Relaxed structures: HfTiMoSi6

In HfTiMoSi6, one Hf atom in 4 was replaced by V, Zr or W. All runs used one cell of 36 atoms, in which the atoms and the lattice relaxed.

HfTiMoSi6 (P2), relaxed in PBEsol:
{"group": "P2", "cell": {"a": 4.736, "b": 6.551, "c": 4.742, "beta": 119.52}, "sites": [["Hf", "1d", 0.5, 0.6658, 0.5], ["Mo", "1c", 0.5, 0.999, 0], ["Si", "2e", 0.1571, 0.6677, 0.8401], ["Si", "2e", 0.1597, 0.0054, 0.3302], ["Si", "2e", 0.3148, 0.3268, 0.1541], ["Ti", "1b", 0, 0.3352, 0.5]]}

HfTiMoSi6 (P2), relaxed in HSE06:
{"group": "P2", "cell": {"a": 4.753, "b": 6.542, "c": 4.759, "beta": 119.42}, "sites": [["Hf", "1d", 0.5, 0.6656, 0.5], ["Mo", "1c", 0.5, 0.9991, 0], ["Si", "2e", 0.1555, 0.6683, 0.841], ["Si", "2e", 0.159, 0.0059, 0.3299], ["Si", "2e", 0.3117, 0.3259, 0.1519], ["Ti", "1b", 0, 0.3351, 0.5]]}

HfTiMoSi6 (P2), relaxed in HSEsol:
{"group": "P2", "cell": {"a": 4.724, "b": 6.51, "c": 4.729, "beta": 119.46}, "sites": [["Hf", "1d", 0.5, 0.6658, 0.5], ["Mo", "1c", 0.5, 0.9991, 0], ["Si", "2e", 0.1559, 0.668, 0.8406], ["Si", "2e", 0.1592, 0.0059, 0.3302], ["Si", "2e", 0.3126, 0.3263, 0.1526], ["Ti", "1b", 0, 0.335, 0.5]]}

V substituting for Hf in HfTiMoSi6 (P2), 1 in 4, relaxed in r2SCAN:
{"group": "C2", "cell": {"a": 9.502, "b": 13.067, "c": 8.174, "beta": 90.14}, "sites": [["Hf", "2a", 0, 0.9169, 0], ["Hf", "4c", 0.2484, 0.4175, 0.5], ["Mo", "4c", 0.1259, 0.2495, 0.7496], ["Mo", "4c", 0.1265, 0.7506, 0.7522], ["Si", "4c", 0.0003, 0.9163, 0.342], ["Si", "4c", 0.0006, 0.4155, 0.3331], ["Si", "4c", 0.1155, 0.5873, 0.5811], ["Si", "4c", 0.1159, 0.0863, 0.5797], ["Si", "4c", 0.1215, 0.7482, 0.4147], ["Si", "4c", 0.1222, 0.2471, 0.4134], ["Si", "4c", 0.1231, 0.2514, 0.0809], ["Si", "4c", 0.1289, 0.5823, 0.923], ["Si", "4c", 0.1295, 0.7467, 0.0834], ["Si", "4c", 0.1354, 0.0865, 0.9209], ["Si", "4c", 0.2426, 0.4165, 0.1553], ["Si", "4c", 0.2432, 0.4161, 0.8453], ["Ti", "4c", 0.126, 0.5828, 0.2516], ["Ti", "4c", 0.1262, 0.0823, 0.2472], ["V", "2a", 0, 0.4173, 0]]}

V substituting for Hf in HfTiMoSi6 (P2), 1 in 4, relaxed in PBEsol:
{"group": "C2", "cell": {"a": 9.456, "b": 13.042, "c": 8.143, "beta": 90.1}, "sites": [["Hf", "2a", 0, 0.9169, 0], ["Hf", "4c", 0.2484, 0.4174, 0.4999], ["Mo", "4c", 0.1258, 0.2496, 0.7496], ["Mo", "4c", 0.1264, 0.7506, 0.7522], ["Si", "4c", 0.0003, 0.9165, 0.3407], ["Si", "4c", 0.0005, 0.4158, 0.3325], ["Si", "4c", 0.1167, 0.5872, 0.5815], ["Si", "4c", 0.117, 0.0862, 0.5803], ["Si", "4c", 0.122, 0.7481, 0.4145], ["Si", "4c", 0.1227, 0.2471, 0.4134], ["Si", "4c", 0.1231, 0.2514, 0.0814], ["Si", "4c", 0.1283, 0.582, 0.9225], ["Si", "4c", 0.1288, 0.7466, 0.0837], ["Si", "4c", 0.1341, 0.0865, 0.9203], ["Si", "4c", 0.243, 0.4166, 0.1562], ["Si", "4c", 0.244, 0.4161, 0.8441], ["Ti", "4c", 0.1259, 0.5828, 0.2515], ["Ti", "4c", 0.1262, 0.0824, 0.2473], ["V", "2a", 0, 0.4171, 0]]}

V substituting for Hf in HfTiMoSi6 (P2), 1 in 4, relaxed in HSE06:
{"group": "C2", "cell": {"a": 9.489, "b": 13.03, "c": 8.16, "beta": 90.1}, "sites": [["Hf", "2a", 0, 0.917, 0], ["Hf", "4c", 0.2483, 0.4176, 0.4999], ["Mo", "4c", 0.126, 0.2493, 0.7496], ["Mo", "4c", 0.1266, 0.7507, 0.7523], ["Si", "4c", 0.0004, 0.9162, 0.3419], ["Si", "4c", 0.0006, 0.4152, 0.3322], ["Si", "4c", 0.1154, 0.5877, 0.5811], ["Si", "4c", 0.1159, 0.0866, 0.58], ["Si", "4c", 0.122, 0.748, 0.4141], ["Si", "4c", 0.1226, 0.2469, 0.413], ["Si", "4c", 0.1227, 0.2516, 0.081], ["Si", "4c", 0.1291, 0.5824, 0.9227], ["Si", "4c", 0.1292, 0.7464, 0.0835], ["Si", "4c", 0.1355, 0.0869, 0.9211], ["Si", "4c", 0.2425, 0.4165, 0.1554], ["Si", "4c", 0.2428, 0.4158, 0.8454], ["Ti", "4c", 0.126, 0.5828, 0.2516], ["Ti", "4c", 0.1262, 0.0823, 0.2469], ["V", "2a", 0, 0.4174, 0]]}

Zr substituting for Hf in HfTiMoSi6 (P2), 1 in 4, relaxed in r2SCAN:
{"group": "C2", "cell": {"a": 9.618, "b": 13.132, "c": 8.231, "beta": 90.12}, "sites": [["Hf", "2a", 0, 0.9171, 0], ["Hf", "4c", 0.2499, 0.9171, 0.4999], ["Mo", "4c", 0.1249, 0.7506, 0.7496], ["Mo", "4c", 0.1252, 0.2503, 0.7497], ["Si", "4c", 0.0008, 0.916, 0.3428], ["Si", "4c", 0.0008, 0.4159, 0.3438], ["Si", "4c", 0.116, 0.5867, 0.5798], ["Si", "4c", 0.116, 0.0867, 0.5797], ["Si", "4c", 0.1219, 0.2473, 0.4149], ["Si", "4c", 0.1219, 0.7472, 0.415], ["Si", "4c", 0.128, 0.7474, 0.0852], ["Si", "4c", 0.1287, 0.2468, 0.0853], ["Si", "4c", 0.1339, 0.0867, 0.9202], ["Si", "4c", 0.1346, 0.5874, 0.92], ["Si", "4c", 0.2484, 0.9159, 0.1576], ["Si", "4c", 0.2497, 0.9161, 0.8423], ["Ti", "4c", 0.1249, 0.0823, 0.2503], ["Ti", "4c", 0.1252, 0.5825, 0.2502], ["Zr", "2a", 0, 0.4171, 0]]}

Zr substituting for Hf in HfTiMoSi6 (P2), 1 in 4, relaxed in PBEsol:
{"group": "C2", "cell": {"a": 9.56, "b": 13.108, "c": 8.196, "beta": 90.08}, "sites": [["Hf", "2a", 0, 0.917, 0], ["Hf", "4c", 0.2499, 0.917, 0.4999], ["Mo", "4c", 0.1249, 0.7506, 0.7497], ["Mo", "4c", 0.1252, 0.2503, 0.7497], ["Si", "4c", 0.0007, 0.9162, 0.3415], ["Si", "4c", 0.0008, 0.4161, 0.3423], ["Si", "4c", 0.1172, 0.5865, 0.5804], ["Si", "4c", 0.1172, 0.0865, 0.5803], ["Si", "4c", 0.1225, 0.7473, 0.4148], ["Si", "4c", 0.1225, 0.2473, 0.4147], ["Si", "4c", 0.1275, 0.7474, 0.0854], ["Si", "4c", 0.1279, 0.2469, 0.0855], ["Si", "4c", 0.1327, 0.0865, 0.9197], ["Si", "4c", 0.1331, 0.5871, 0.9195], ["Si", "4c", 0.2487, 0.9161, 0.1587], ["Si", "4c", 0.2499, 0.9162, 0.8411], ["Ti", "4c", 0.1249, 0.0823, 0.2502], ["Ti", "4c", 0.1252, 0.5826, 0.2501], ["Zr", "2a", 0, 0.417, 0]]}

Zr substituting for Hf in HfTiMoSi6 (P2), 1 in 4, relaxed in HSE06:
{"group": "C2", "cell": {"a": 9.605, "b": 13.093, "c": 8.217, "beta": 90.08}, "sites": [["Hf", "2a", 0, 0.9172, 0], ["Hf", "4c", 0.2499, 0.9172, 0.4999], ["Mo", "4c", 0.1249, 0.7505, 0.7497], ["Mo", "4c", 0.1252, 0.2502, 0.7497], ["Si", "4c", 0.0009, 0.9158, 0.3427], ["Si", "4c", 0.0009, 0.4157, 0.3432], ["Si", "4c", 0.1158, 0.587, 0.5799], ["Si", "4c", 0.1159, 0.0871, 0.5798], ["Si", "4c", 0.1223, 0.747, 0.4146], ["Si", "4c", 0.1223, 0.247, 0.4145], ["Si", "4c", 0.1277, 0.7471, 0.0855], ["Si", "4c", 0.128, 0.2468, 0.0856], ["Si", "4c", 0.1341, 0.087, 0.9202], ["Si", "4c", 0.1343, 0.5875, 0.92], ["Si", "4c", 0.2487, 0.9158, 0.1573], ["Si", "4c", 0.2497, 0.4158, 0.1576], ["Ti", "4c", 0.1249, 0.0824, 0.2501], ["Ti", "4c", 0.1252, 0.5826, 0.2502], ["Zr", "2a", 0, 0.4172, 0]]}

W substituting for Hf in HfTiMoSi6 (P2), 1 in 4, relaxed in r2SCAN:
{"group": "C2", "cell": {"a": 9.523, "b": 13.079, "c": 8.18, "beta": 90.15}, "sites": [["Hf", "2a", 0, 0.9169, 0], ["Hf", "4c", 0.248, 0.4178, 0.4996], ["Mo", "4c", 0.1266, 0.2493, 0.7495], ["Mo", "4c", 0.1267, 0.7507, 0.752], ["Si", "4c", 0.0002, 0.4152, 0.3346], ["Si", "4c", 0.0003, 0.9163, 0.3428], ["Si", "4c", 0.1156, 0.5876, 0.5809], ["Si", "4c", 0.1159, 0.0865, 0.5794], ["Si", "4c", 0.1218, 0.7482, 0.4149], ["Si", "4c", 0.1221, 0.2471, 0.4135], ["Si", "4c", 0.1265, 0.2495, 0.0812], ["Si", "4c", 0.1291, 0.7468, 0.0836], ["Si", "4c", 0.1329, 0.5839, 0.9222], ["Si", "4c", 0.1343, 0.0863, 0.9207], ["Si", "4c", 0.2463, 0.4171, 0.1579], ["Si", "4c", 0.2466, 0.4157, 0.8426], ["Ti", "4c", 0.1256, 0.0821, 0.2473], ["Ti", "4c", 0.1265, 0.5827, 0.2517], ["W", "2a", 0, 0.4177, 0]]}

W substituting for Hf in HfTiMoSi6 (P2), 1 in 4, relaxed in PBEsol:
{"group": "C2", "cell": {"a": 9.479, "b": 13.054, "c": 8.151, "beta": 90.11}, "sites": [["Hf", "2a", 0, 0.9168, 0], ["Hf", "4c", 0.2481, 0.4176, 0.4996], ["Mo", "4c", 0.1265, 0.2494, 0.7495], ["Mo", "4c", 0.1265, 0.7507, 0.752], ["Si", "4c", 0.0002, 0.4155, 0.3343], ["Si", "4c", 0.0004, 0.9164, 0.3416], ["Si", "4c", 0.1168, 0.5874, 0.5813], ["Si", "4c", 0.117, 0.0864, 0.5799], ["Si", "4c", 0.1223, 0.7481, 0.4146], ["Si", "4c", 0.1226, 0.2471, 0.4135], ["Si", "4c", 0.1264, 0.2495, 0.0818], ["Si", "4c", 0.1284, 0.7468, 0.084], ["Si", "4c", 0.1322, 0.5838, 0.9217], ["Si", "4c", 0.133, 0.0863, 0.9201], ["Si", "4c", 0.2467, 0.4172, 0.1588], ["Si", "4c", 0.2472, 0.4158, 0.8417], ["Ti", "4c", 0.1255, 0.0821, 0.2475], ["Ti", "4c", 0.1263, 0.5826, 0.2516], ["W", "2a", 0, 0.4175, 0]]}

W substituting for Hf in HfTiMoSi6 (P2), 1 in 4, relaxed in HSE06:
{"group": "C2", "cell": {"a": 9.511, "b": 13.044, "c": 8.167, "beta": 90.12}, "sites": [["Hf", "2a", 0, 0.9169, 0], ["Hf", "4c", 0.2478, 0.418, 0.4993], ["Mo", "4c", 0.1268, 0.7508, 0.7521], ["Mo", "4c", 0.1269, 0.2491, 0.7494], ["Si", "4c", 0.0002, 0.4148, 0.334], ["Si", "4c", 0.0005, 0.9162, 0.3428], ["Si", "4c", 0.1154, 0.588, 0.581], ["Si", "4c", 0.1159, 0.0867, 0.5797], ["Si", "4c", 0.1224, 0.7481, 0.4144], ["Si", "4c", 0.1225, 0.2469, 0.4131], ["Si", "4c", 0.1263, 0.2495, 0.0814], ["Si", "4c", 0.1287, 0.7465, 0.0838], ["Si", "4c", 0.1333, 0.584, 0.9219], ["Si", "4c", 0.1341, 0.0866, 0.9208], ["Si", "4c", 0.2463, 0.4172, 0.1579], ["Si", "4c", 0.2465, 0.4154, 0.8424], ["Ti", "4c", 0.1255, 0.0821, 0.247], ["Ti", "4c", 0.1269, 0.5828, 0.2519], ["W", "2a", 0, 0.4178, 0]]}

W substituting for Hf in HfTiMoSi6 (P2), 1 in 4, relaxed in HSEsol:
{"group": "C2", "cell": {"a": 9.449, "b": 12.983, "c": 8.12, "beta": 90.1}, "sites": [["Hf", "2a", 0, 0.9169, 0], ["Hf", "4c", 0.2479, 0.4179, 0.4994], ["Mo", "4c", 0.1267, 0.7508, 0.7521], ["Mo", "4c", 0.1268, 0.2492, 0.7495], ["Si", "4c", 0.0002, 0.4151, 0.334], ["Si", "4c", 0.0005, 0.9163, 0.3424], ["Si", "4c", 0.1158, 0.5878, 0.5812], ["Si", "4c", 0.1162, 0.0866, 0.5798], ["Si", "4c", 0.1224, 0.7481, 0.4144], ["Si", "4c", 0.1226, 0.2469, 0.4131], ["Si", "4c", 0.1263, 0.2494, 0.0816], ["Si", "4c", 0.1285, 0.7465, 0.0839], ["Si", "4c", 0.1331, 0.5839, 0.9217], ["Si", "4c", 0.1337, 0.0865, 0.9207], ["Si", "4c", 0.2465, 0.4173, 0.1583], ["Si", "4c", 0.2468, 0.4156, 0.842], ["Ti", "4c", 0.1255, 0.0821, 0.2471], ["Ti", "4c", 0.1268, 0.5828, 0.2519], ["W", "2a", 0, 0.4178, 0]]}
